Relaxed structures: Hf3ZrSe8

Biaxial strain was applied to Hf3ZrSe8 in the (100) plane. Positive strain is tensile. Indices refer to the conventional cell of the ordered crystal (P2/m). On the hexagonal axes of the simpler crystal in which Zr and Hf aren't told apart, (100) is of the type {0001}. The atoms and the rest of the lattice relaxed, so that the only stress is the imposed one.

Hf3ZrSe8 (P2/m), -0.75% biaxial strain in the (100) plane, relaxed in PBE+D3(BJ) (GPAW):
{"group": "P2/m", "cell": {"a": 6.085, "b": 7.394, "c": 6.393, "beta": 90.03}, "sites": [["Hf", "1c", 0, 0, 0.5], ["Hf", "2i", 0, 0.2499, 0], ["Se", "2m", 0.2626, 0, 0.1669], ["Se", "2n", 0.2635, 0.5, 0.1646], ["Se", "4o", 0.2635, 0.2487, 0.6675], ["Zr", "1f", 0, 0.5, 0.5]]}

Hf3ZrSe8 (P2/m), +0.75% biaxial strain in the (100) plane, relaxed in PBE+D3(BJ) (GPAW):
{"group": "P2/m", "cell": {"a": 6.05, "b": 7.505, "c": 6.49, "beta": 90.03}, "sites": [["Hf", "1c", 0, 0, 0.5], ["Hf", "2i", 0, 0.2499, 0], ["Se", "2m", 0.2602, 0, 0.1669], ["Se", "2n", 0.261, 0.5, 0.1646], ["Se", "4o", 0.261, 0.2487, 0.6676], ["Zr", "1f", 0, 0.5, 0.5]]}

Hf3ZrSe8 (P2/m), +1.5% biaxial strain in the (100) plane, relaxed in PBE+D3(BJ) (GPAW):
{"group": "P2/m", "cell": {"a": 6.031, "b": 7.561, "c": 6.538, "beta": 90.03}, "sites": [["Hf", "1c", 0, 0, 0.5], ["Hf", "2i", 0, 0.2499, 0], ["Se", "2m", 0.2589, 0, 0.167], ["Se", "2n", 0.2597, 0.5, 0.1645], ["Se", "4o", 0.2597, 0.2486, 0.6676], ["Zr", "1f", 0, 0.5, 0.5]]}

Hf3ZrSe8 (P2/m), +1.5% biaxial strain in the (100) plane, other dimensions held, relaxed in PBE+D3(BJ) (GPAW):
{"group": "P2/m", "cell": {"a": 6.068, "b": 7.561, "c": 6.538, "beta": 90.0}, "sites": [["Hf", "1c", 0, 0, 0.5], ["Hf", "2i", 0, 0.2499, 0], ["Se", "2m", 0.2576, 0, 0.1669], ["Se", "2n", 0.2584, 0.5, 0.1644], ["Se", "4o", 0.2584, 0.2486, 0.6675], ["Zr", "1f", 0, 0.5, 0.5]]}
